Relaxed structures: Co5Al

In Co5Al, the spins of the Co atoms were started parallel, alternating in sign from one plane of Co to the next, or absent. Indices refer to the conventional cell of the ordered crystal (Amm2). On the hexagonal axes of the simpler crystal in which Al and Co aren't told apart, (010) is of the type {11-20} and (110) is of the type {11-22}. The atoms, the lattice and the sizes of the moments relaxed in each state.

Co5Al (Amm2), no spin, relaxed in PBEsol (Quantum ESPRESSO) (doubtful):
{"group": "Amm2", "cell": {"a": 3.944, "b": 2.493, "c": 12.686}, "sites": [["Al", "2b", 0.5, 0, 0.554], ["Co", "2a", 0, 0, 0.3344], ["Co", "2a", 0, 0, 0.6699], ["Co", "2a", 0, 0, 0.9963], ["Co", "2b", 0.5, 0, 0.2239], ["Co", "2b", 0.5, 0, 0.8845]]}
